Relaxed structures: Li3TaO4

One point defect at a time was put into Li3TaO4: Li vacancy; O vacancy (next to 5 Li and 1 Ta); O vacancy (next to 3 Li and 3 Ta). The perfect cell has 32 atoms. Its lattice was held, and the atoms relaxed.

Li3TaO4 (I-43m), relaxed in r2SCAN (VASP):
{"group": "I-43m", "cell": {"a": 8.405}, "sites": [["Li", "24g", 0.1033, 0.3785, 0.3785], ["O", "8c", 0.1126, 0.1126, 0.8874], ["O", "24g", 0.1232, 0.1232, 0.3633], ["Ta", "8c", 0.1404, 0.1404, 0.1404]]}

Li3TaO4 (I-43m), relaxed in r2SCAN-L (VASP):
{"group": "I-43m", "cell": {"a": 8.395}, "sites": [["Li", "24g", 0.102, 0.3789, 0.3789], ["O", "8c", 0.1129, 0.1129, 0.8871], ["O", "24g", 0.1231, 0.1231, 0.3644], ["Ta", "8c", 0.1402, 0.1402, 0.1402]]}

A neutral Li vacancy in Li3TaO4 (I-43m), 32-atom cell, spin-polarized, relaxed in r2SCAN (VASP):
31
Lattice="-4.2024 4.2024 4.2024 4.2024 -4.2024 4.2024 4.2024 4.2024 -4.2024" pbc="T T T"
O 3.161 3.159 -1.152
Ta 1.174 7.211 -1.163
O 5.351 1.049 -0.948
Li 1.031 3.4 -0.907
Li 3.174 5.218 -0.861
Li 5.221 3.174 -0.842
O 7.463 0.936 0.936
Li 3.133 3.21 0.882
O 0.923 7.451 0.923
O 3.055 1.004 1.028
Li 5.048 1.027 1.032
O 1.048 3.008 1.048
Li -0.907 3.4 1.031
Ta 1.177 1.153 1.177
O 5.201 3.187 1.154
Ta -1.163 7.211 1.174
Ta 3.017 5.375 3.017
O 1.028 1.004 3.055
O 5.226 1.142 3.054
Li 0.882 3.21 3.133
O 3.172 -1.154 3.172
Li 3.189 0.857 3.189
O -1.152 3.159 3.161
O 3.242 3.253 3.242
Li -0.861 5.218 3.174
Li 1.032 1.027 5.048
O 3.054 1.142 5.226
Li -0.842 3.174 5.221
O 1.154 3.187 5.201
O -0.948 1.049 5.351
O 0.936 0.936 7.463

A neutral Li vacancy in Li3TaO4 (I-43m), 32-atom cell, spin-polarized, relaxed in PBEsol (VASP):
31
Lattice="-4.1998 4.1998 4.1998 4.1998 -4.1998 4.1998 4.1998 4.1998 -4.1998" pbc="T T T"
Ta 1.169 7.21 -1.163
O 3.16 3.159 -1.149
O 5.351 1.049 -0.946
Li 1.034 3.396 -0.925
Li 3.163 5.216 -0.853
Li 5.212 3.163 -0.845
O 7.46 0.934 0.938
Li 3.119 3.212 0.894
O 0.922 7.445 0.922
O 3.053 1.001 1.027
Li 5.057 1.027 1.032
O 1.042 3.004 1.042
Li -0.925 3.396 1.034
Ta 1.172 1.144 1.172
O 5.2 3.187 1.152
Ta -1.163 7.21 1.169
Ta 3.017 5.371 3.017
O 1.027 1.001 3.053
O 5.222 1.142 3.057
Li 0.894 3.212 3.119
O 3.173 -1.15 3.173
Li 3.189 0.866 3.189
O -1.149 3.159 3.16
O 3.24 3.251 3.24
Li -0.853 5.216 3.163
Li 1.032 1.027 5.057
O 3.057 1.142 5.222
Li -0.845 3.163 5.212
O 1.152 3.187 5.2
O -0.946 1.049 5.351
O 0.938 0.934 7.46

A neutral O vacancy (next to 5 Li and 1 Ta) in Li3TaO4 (I-43m), 32-atom cell, relaxed in r2SCAN (VASP):
31
Lattice="-4.2024 4.2024 4.2024 4.2024 -4.2024 4.2024 4.2024 4.2024 -4.2024" pbc="T T T"
O 3.188 3.178 -1.167
Li 3.307 1.033 -1.033
Li 1.025 3.282 -1.026
Li 5.223 3.144 -0.867
Li 3.254 3.216 0.83
O 7.445 0.925 0.946
O 0.907 7.385 0.907
Li 5.091 1.023 1.026
O 3.065 1.122 1.037
Li -1.026 3.282 1.025
Li 1.026 5.227 1.026
O 5.245 3.159 1.127
Ta 1.221 1.106 1.221
O 3.16 5.231 1.153
Ta 3.039 -3.028 3.039
Ta 5.367 3.019 3.009
O 1.037 1.122 3.065
O 3.16 -1.148 3.16
Li 3.213 0.872 3.213
O 5.242 1.135 3.153
O -1.167 3.178 3.188
O 3.246 3.245 3.246
O 1.153 5.231 3.16
Li -1.033 1.033 3.307
Li 0.83 3.216 3.254
Li 1.026 1.023 5.091
O 3.153 1.135 5.242
Li -0.867 3.144 5.223
O 1.127 3.159 5.245
Ta 3.009 3.019 5.367
O 0.946 0.925 7.445

A neutral O vacancy (next to 5 Li and 1 Ta) in Li3TaO4 (I-43m), 32-atom cell, relaxed in PBEsol (VASP):
31
Lattice="-4.1998 4.1998 4.1998 4.1998 -4.1998 4.1998 4.1998 4.1998 -4.1998" pbc="T T T"
O 3.187 3.182 -1.169
Li 1.033 3.259 -1.011
Li 5.224 3.138 -0.865
Li 3.16 5.233 -0.897
Li 3.236 3.212 0.836
O 7.436 0.926 0.944
O 0.906 7.402 0.906
Li 5.095 1.02 1.021
O 3.062 1.131 1.033
Li -1.011 3.259 1.033
Li 1.034 5.213 1.034
O 5.237 3.16 1.12
Ta 1.22 1.069 1.22
O 3.157 5.229 1.152
Ta 3.041 -3.024 3.041
Ta 5.357 3.024 3.002
O 1.033 1.131 3.062
O 3.16 -1.143 3.16
Li 3.217 0.879 3.217
O 5.239 1.138 3.154
O -1.169 3.182 3.187
Li 0.836 3.212 3.236
O 3.242 3.244 3.242
Li -0.897 5.233 3.16
O 1.152 5.229 3.157
Li 1.021 1.02 5.095
O 3.154 1.138 5.239
Li -0.865 3.138 5.224
O 1.12 3.16 5.237
Ta 3.002 3.024 5.357
O 0.944 0.926 7.436

A neutral O vacancy (next to 3 Li and 3 Ta) in Li3TaO4 (I-43m), 32-atom cell, relaxed in r2SCAN (VASP):
{"group": "R3m", "cell": {"a": 11.886, "c": 7.279}, "sites": [["Li", "9b", 0.0119, 0.506, 0.231], ["Li", "9b", 0.191, 0.0955, 0.5669], ["Li", "18c", 0.0094, 0.2627, 0.2635], ["O", "9b", 0.0125, 0.5063, 0.7482], ["O", "9b", 0.0798, 0.1597, 0.4096], ["O", "9b", 0.1512, 0.0756, 0.0795], ["O", "18c", 0.0012, 0.2405, 0.7561], ["Ta", "3a", 0, 0, 0.2829], ["Ta", "9b", 0.0919, 0.1837, 0.9062]]}

A neutral O vacancy (next to 3 Li and 3 Ta) in Li3TaO4 (I-43m), 32-atom cell, relaxed in PBEsol (VASP):
{"group": "R3m", "cell": {"a": 11.879, "c": 7.274}, "sites": [["Li", "9b", 0.0122, 0.5061, 0.2321], ["Li", "9b", 0.1894, 0.0947, 0.5688], ["Li", "18c", 0.0091, 0.2621, 0.2635], ["O", "9b", 0.0128, 0.5064, 0.7487], ["O", "9b", 0.0799, 0.1599, 0.4086], ["O", "9b", 0.151, 0.0755, 0.0785], ["O", "18c", 0.0011, 0.2404, 0.7557], ["Ta", "3a", 0, 0, 0.281], ["Ta", "9b", 0.0918, 0.1835, 0.9064]]}
